Relaxed structures: MoSn2S6

In MoSn2S6, every Mo atom was replaced by Ti, Zr or Nb. Each began in the structure of MoSn2S6, and the atoms and the lattice relaxed within its symmetry.

MoSn2S6 (P-31m), relaxed in vdW-DF2 (VASP):
{"group": "P-31m", "cell": {"a": 6.629, "c": 5.803}, "sites": [["Mo", "1a", 0, 0, 0], ["S", "6k", 0, 0.3053, 0.2464], ["Sn", "2c", "1/3", "2/3", 0]]}

MoSn2S6 (P-31m), relaxed in vdW-DF (SIESTA):
{"group": "P-31m", "cell": {"a": 6.554, "c": 5.843}, "sites": [["Mo", "1a", 0, 0, 0], ["S", "6k", 0, 0.3042, 0.2457], ["Sn", "2c", "1/3", "2/3", 0]]}

TiSn2S6 (P-31m), relaxed in vdW-DF2 (VASP):
{"group": "P-31m", "cell": {"a": 6.513, "c": 5.982}, "sites": [["S", "6k", 0, 0.3176, 0.2434], ["Sn", "2c", "1/3", "2/3", 0], ["Ti", "1a", 0, 0, 0]]}

TiSn2S6 (P-31m), relaxed in vdW-DF (SIESTA):
{"group": "P-31m", "cell": {"a": 6.44, "c": 6.108}, "sites": [["S", "6k", 0, 0.3169, 0.2409], ["Sn", "2c", "1/3", "2/3", 0], ["Ti", "1a", 0, 0, 0]]}

ZrSn2S6 (P-31m), relaxed in r2SCAN+rVV10 (VASP):
{"group": "P-31m", "cell": {"a": 6.372, "c": 5.982}, "sites": [["S", "6k", 0, 0.3366, 0.2442], ["Sn", "2c", "1/3", "2/3", 0], ["Zr", "1a", 0, 0, 0]]}

ZrSn2S6 (P-31m), relaxed in rev-vdW-DF2 (VASP):
{"group": "P-31m", "cell": {"a": 6.392, "c": 5.918}, "sites": [["S", "6k", 0, 0.3344, 0.2498], ["Sn", "2c", "1/3", "2/3", 0], ["Zr", "1a", 0, 0, 0]]}

ZrSn2S6 (P-31m), relaxed in vdW-DF2 (VASP):
{"group": "P-31m", "cell": {"a": 6.626, "c": 6.097}, "sites": [["S", "6k", 0, 0.3318, 0.2437], ["Sn", "2c", "1/3", "2/3", 0], ["Zr", "1a", 0, 0, 0]]}

ZrSn2S6 (P-31m), relaxed in vdW-DF (SIESTA):
{"group": "P-31m", "cell": {"a": 6.552, "c": 6.207}, "sites": [["S", "6k", 0, 0.3308, 0.2415], ["Sn", "2c", "1/3", "2/3", 0], ["Zr", "1a", 0, 0, 0]]}

NbSn2S6 (P-31m), relaxed in vdW-DF2 (VASP):
{"group": "P-31m", "cell": {"a": 6.617, "c": 5.984}, "sites": [["Nb", "1a", 0, 0, 0], ["S", "6k", 0, 0.3136, 0.2444], ["Sn", "2c", "1/3", "2/3", 0]]}

NbSn2S6 (P-31m), relaxed in vdW-DF (SIESTA):
{"group": "P-31m", "cell": {"a": 6.54, "c": 6.075}, "sites": [["Nb", "1a", 0, 0, 0], ["S", "6k", 0, 0.3127, 0.2424], ["Sn", "2c", "1/3", "2/3", 0]]}
